Relaxed structures: Fe13Ge3

In Fe13Ge3, one Ge atom in 6 was replaced by Al, As or Sb. All runs used one cell of 32 atoms, in which the atoms and the lattice relaxed.

Al substituting for Ge in Fe13Ge3 (Pm-3m), 1 in 6, spin-polarized, relaxed in r2SCAN:
{"group": "I4/mmm", "cell": {"a": 8.175, "c": 11.498}, "sites": [["Al", "2b", 0, 0, 0.5], ["Fe", "4c", 0, 0.5, 0], ["Fe", "4d", 0, 0.5, 0.25], ["Fe", "4e", 0, 0, 0.2506], ["Fe", "8h", 0.2487, 0.2487, 0.5], ["Fe", "16n", 0, 0.2545, 0.1225], ["Fe", "16n", 0, 0.255, 0.3768], ["Ge", "2a", 0, 0, 0], ["Ge", "8f", 0.25, 0.25, 0.25]]}

Al substituting for Ge in Fe13Ge3 (Pm-3m), 1 in 6, spin-polarized, relaxed in PBEsol:
{"group": "I4/mmm", "cell": {"a": 7.965, "c": 11.248}, "sites": [["Al", "2b", 0, 0, 0.5], ["Fe", "4c", 0, 0.5, 0], ["Fe", "4d", 0, 0.5, 0.25], ["Fe", "4e", 0, 0, 0.2516], ["Fe", "8h", 0.2484, 0.2484, 0.5], ["Fe", "16n", 0, 0.2521, 0.1236], ["Fe", "16n", 0, 0.254, 0.3756], ["Ge", "2a", 0, 0, 0], ["Ge", "8f", 0.25, 0.25, 0.25]]}

As substituting for Ge in Fe13Ge3 (Pm-3m), 1 in 6, spin-polarized, relaxed in r2SCAN:
{"group": "I4/mmm", "cell": {"a": 8.128, "c": 11.631}, "sites": [["As", "2a", 0, 0, 0], ["Fe", "4c", 0, 0.5, 0], ["Fe", "4d", 0, 0.5, 0.25], ["Fe", "4e", 0, 0, 0.2507], ["Fe", "8h", 0.2486, 0.2486, 0.5], ["Fe", "16n", 0, 0.2539, 0.3768], ["Fe", "16n", 0, 0.254, 0.1227], ["Ge", "2b", 0, 0, 0.5], ["Ge", "8f", 0.25, 0.25, 0.25]]}

As substituting for Ge in Fe13Ge3 (Pm-3m), 1 in 6, spin-polarized, relaxed in PBEsol:
{"group": "I4/mmm", "cell": {"a": 7.943, "c": 11.275}, "sites": [["As", "2a", 0, 0, 0], ["Fe", "4c", 0, 0.5, 0], ["Fe", "4d", 0, 0.5, 0.25], ["Fe", "4e", 0, 0, 0.2518], ["Fe", "8h", 0.2481, 0.2481, 0.5], ["Fe", "16n", 0, 0.2499, 0.123], ["Fe", "16n", 0, 0.2527, 0.3758], ["Ge", "2b", 0, 0, 0.5], ["Ge", "8f", 0.25, 0.25, 0.25]]}

Sb substituting for Ge in Fe13Ge3 (Pm-3m), 1 in 6, spin-polarized, relaxed in r2SCAN:
{"group": "I4/mmm", "cell": {"a": 8.208, "c": 11.606}, "sites": [["Fe", "4c", 0, 0.5, 0], ["Fe", "4d", 0, 0.5, 0.25], ["Fe", "4e", 0, 0, 0.2491], ["Fe", "8h", 0.249, 0.249, 0], ["Fe", "16n", 0, 0.2534, 0.1227], ["Fe", "16n", 0, 0.261, 0.3742], ["Ge", "2a", 0, 0, 0], ["Ge", "8f", 0.25, 0.25, 0.25], ["Sb", "2b", 0, 0, 0.5]]}

Sb substituting for Ge in Fe13Ge3 (Pm-3m), 1 in 6, spin-polarized, relaxed in PBEsol:
{"group": "I4/mmm", "cell": {"a": 8.008, "c": 11.315}, "sites": [["Fe", "4c", 0, 0.5, 0], ["Fe", "4d", 0, 0.5, 0.25], ["Fe", "4e", 0, 0, 0.2472], ["Fe", "8h", 0.2486, 0.2486, 0], ["Fe", "16n", 0, 0.2516, 0.1234], ["Fe", "16n", 0, 0.2583, 0.3728], ["Ge", "2a", 0, 0, 0], ["Ge", "8f", 0.25, 0.25, 0.25], ["Sb", "2b", 0, 0, 0.5]]}
